Relaxed structures: HMnO2

In HMnO2, one O atom in 16 (3-fold site) was replaced by N, F or Cl. All runs used one cell of 32 atoms, in which the atoms and the lattice relaxed.

N substituting for O (3-fold site) in HMnO2 (P21/c), 1 in 16, spin-polarized, relaxed in r2SCAN:
32
Lattice="-3.1254 0.0049 -4.8235 5.3539 5.2549 -0.0932 5.2027 -5.1027 0.0155" pbc="T T T"
O -1.42 -0.644 -4.255
O 3.879 -0.556 -4.332
O 1.26 3.305 -4.262
O 1.176 -1.892 -4.204
H 0.572 2.76 -3.769
H 0.48 -2.424 -3.709
Mn 0.221 0.078 -3.66
Mn 5.512 0.176 -3.699
Mn 3.046 2.704 -3.686
Mn 2.986 -2.447 -3.626
H 8.007 0.256 -3.553
H 2.707 0.217 -3.54
O 7.288 0.793 -3.08
O 4.659 1.998 -3.052
O 4.609 -3.163 -3.009
O 1.995 0.713 -3.04
O 2.836 -1.781 -1.899
O 2.812 3.441 -1.875
O 0.138 -0.646 -1.804
O 5.433 -0.536 -1.835
Mn 4.403 -2.547 -1.252
H -0.591 -0.15 -1.325
H 4.701 -0.029 -1.346
Mn 4.474 2.574 -1.273
H 6.891 -2.558 -1.153
Mn 1.912 -0.018 -1.194
Mn 7.157 0.15 -1.206
H 6.943 2.481 -1.174
O 6.195 -3.116 -0.665
O 8.802 0.805 -0.655
N 6.274 1.858 -0.69
O 3.544 0.713 -0.599

N substituting for O (3-fold site) in HMnO2 (P21/c), 1 in 16, spin-polarized, relaxed in PBEsol:
32
Lattice="-3.0825 0.0098 -4.7713 5.2659 5.1626 -0.0882 5.1445 -5.0409 0.012" pbc="T T T"
O 3.809 -0.569 -4.256
O -1.415 -0.64 -4.19
O 1.212 3.257 -4.204
O 1.153 -1.861 -4.149
H 0.431 -2.421 -3.651
Mn 5.441 0.145 -3.664
H 0.496 2.686 -3.704
Mn 2.941 -2.439 -3.584
Mn 0.228 0.061 -3.62
Mn 2.979 2.637 -3.648
H 2.718 0.168 -3.524
H 7.936 0.203 -3.543
O 7.193 0.764 -3.058
O 4.571 -3.138 -2.997
O 1.983 0.697 -3.019
O 4.606 1.952 -3.04
O 2.788 -1.76 -1.856
O 0.126 -0.643 -1.774
O 5.341 -0.557 -1.81
O 2.746 3.363 -1.838
H -0.622 -0.112 -1.286
H 4.589 -0.02 -1.313
Mn 4.423 2.535 -1.255
Mn 4.358 -2.512 -1.236
H 6.86 -2.501 -1.167
Mn 1.881 -0.01 -1.182
Mn 7.049 0.138 -1.195
H 6.879 2.463 -1.164
O 6.132 -3.092 -0.668
O 8.712 0.782 -0.667
N 6.187 1.825 -0.687
O 3.515 0.702 -0.61

F substituting for O (3-fold site) in HMnO2 (P21/c), 1 in 16, spin-polarized, relaxed in r2SCAN:
32
Lattice="-3.168 0.0072 -4.8816 5.2913 5.2184 -0.0089 5.3774 -5.3039 -0.0492" pbc="T T T"
O 1.225 -2.026 -4.34
O -1.445 -0.67 -4.307
O 3.912 -0.75 -4.347
O 1.233 3.267 -4.213
H 0.509 -2.531 -3.844
Mn 3.078 -2.627 -3.738
Mn 0.199 0.034 -3.682
Mn 5.52 0.021 -3.717
H 0.539 2.751 -3.704
H 2.71 0.089 -3.563
H 8.022 0.076 -3.587
Mn 3 2.675 -3.604
O 2.008 0.602 -3.07
O 7.329 0.607 -3.093
O 4.617 1.901 -3.077
O 4.725 -3.392 -3.023
O 2.706 3.328 -1.887
O 2.818 -1.989 -1.822
O 0.135 -0.702 -1.808
O 5.442 -0.688 -1.847
H 2.129 -2.539 -1.394
Mn 4.534 -2.785 -1.276
H 6.999 -2.817 -1.261
H -0.573 -0.187 -1.322
H 4.746 -0.178 -1.337
Mn 7.285 -0.178 -1.251
Mn 1.902 -0.019 -1.176
Mn 4.379 2.517 -1.236
O 6.309 -3.372 -0.754
O 8.897 0.586 -0.621
O 3.557 0.664 -0.571
F 6.274 1.859 -0.556

F substituting for O (3-fold site) in HMnO2 (P21/c), 1 in 16, spin-polarized, relaxed in PBEsol:
32
Lattice="-3.1144 0.0081 -4.8135 5.2082 5.15 -0.0138 5.3136 -5.2554 -0.0651" pbc="T T T"
O 3.836 -0.746 -4.264
O 1.241 -2.018 -4.249
O -1.422 -0.687 -4.237
O 1.221 3.208 -4.17
H 0.479 -2.552 -3.74
Mn 3.019 -2.629 -3.688
Mn 5.467 -0.023 -3.684
H 0.488 2.684 -3.672
Mn 0.216 0.021 -3.645
H 7.968 0.012 -3.583
H 2.726 0.057 -3.54
Mn 2.963 2.623 -3.543
O 4.644 -3.343 -3.052
O 7.256 0.566 -3.083
O 4.615 1.878 -3.08
O 2.002 0.604 -3.045
O 2.768 -1.978 -1.846
O 0.116 -0.675 -1.78
O 5.357 -0.703 -1.826
O 2.612 3.288 -1.818
H 2.064 -2.534 -1.392
Mn 4.489 -2.744 -1.266
H 4.641 -0.156 -1.321
H -0.615 -0.133 -1.279
Mn 4.306 2.51 -1.26
H 6.98 -2.74 -1.237
Mn 7.178 -0.182 -1.242
Mn 1.873 -0.009 -1.167
O 6.25 -3.336 -0.704
O 8.809 0.558 -0.653
O 3.537 0.653 -0.607
F 6.226 1.822 -0.596

Cl substituting for O (3-fold site) in HMnO2 (P21/c), 1 in 16, spin-polarized, relaxed in r2SCAN:
32
Lattice="-3.1688 0.0041 -4.9184 5.3348 5.3262 -0.033 5.5526 -5.5434 -0.1666" pbc="T T T"
O 4.129 -0.91 -4.518
O 1.442 -2.196 -4.361
O -1.41 -0.708 -4.359
O 1.204 3.29 -4.282
Mn 3.265 -2.765 -3.885
Mn 5.764 -0.25 -3.893
H 0.739 -2.617 -3.818
H 8.253 -0.041 -3.758
H 0.488 2.765 -3.778
Mn 0.193 0.077 -3.72
Mn 3.026 2.809 -3.602
H 2.701 0.113 -3.545
O 4.839 -3.57 -3.291
O 7.527 0.396 -3.235
O 2.015 0.642 -3.086
O 4.58 2.014 -3.022
O 3.006 -1.929 -2.135
O 5.644 -0.884 -1.998
O 0.162 -0.644 -1.851
O 2.735 3.385 -1.856
H 2.225 -2.395 -1.789
H 4.944 -0.395 -1.507
Mn 4.63 -3.046 -1.36
Mn 7.508 -0.38 -1.383
H -0.554 -0.178 -1.335
Mn 4.312 2.527 -1.254
H 7.184 -3.051 -1.25
Mn 1.929 -0.011 -1.19
O 6.541 -3.608 -0.732
O 9.115 0.411 -0.732
Cl 6.437 1.788 -0.736
O 3.588 0.627 -0.594

Cl substituting for O (3-fold site) in HMnO2 (P21/c), 1 in 16, spin-polarized, relaxed in PBEsol:
32
Lattice="-3.1218 0.0041 -4.8415 5.2578 5.2525 -0.0338 5.4667 -5.4609 -0.1616" pbc="T T T"
O 4.025 -0.877 -4.407
O 1.377 -2.184 -4.315
O -1.404 -0.694 -4.265
O 1.198 3.256 -4.218
Mn 3.19 -2.741 -3.815
H 0.634 -2.633 -3.779
Mn 5.668 -0.223 -3.83
H 8.162 -0.073 -3.715
Mn 0.216 0.048 -3.672
H 0.47 2.717 -3.712
H 2.735 0.065 -3.527
Mn 2.999 2.76 -3.53
O 4.78 -3.509 -3.204
O 7.425 0.41 -3.194
O 2.024 0.599 -3.058
O 4.595 1.981 -3.037
O 2.977 -1.938 -2.052
O 5.525 -0.851 -1.946
O 0.147 -0.643 -1.813
O 2.642 3.357 -1.787
H 2.203 -2.426 -1.66
H 4.817 -0.321 -1.459
Mn 4.597 -2.945 -1.354
Mn 7.38 -0.344 -1.353
H 7.104 -2.951 -1.269
H -0.587 -0.138 -1.295
Mn 4.265 2.532 -1.282
Mn 1.905 -0.008 -1.173
O 6.416 -3.535 -0.753
O 9.001 0.426 -0.749
Cl 6.336 1.739 -0.72
O 3.564 0.623 -0.615
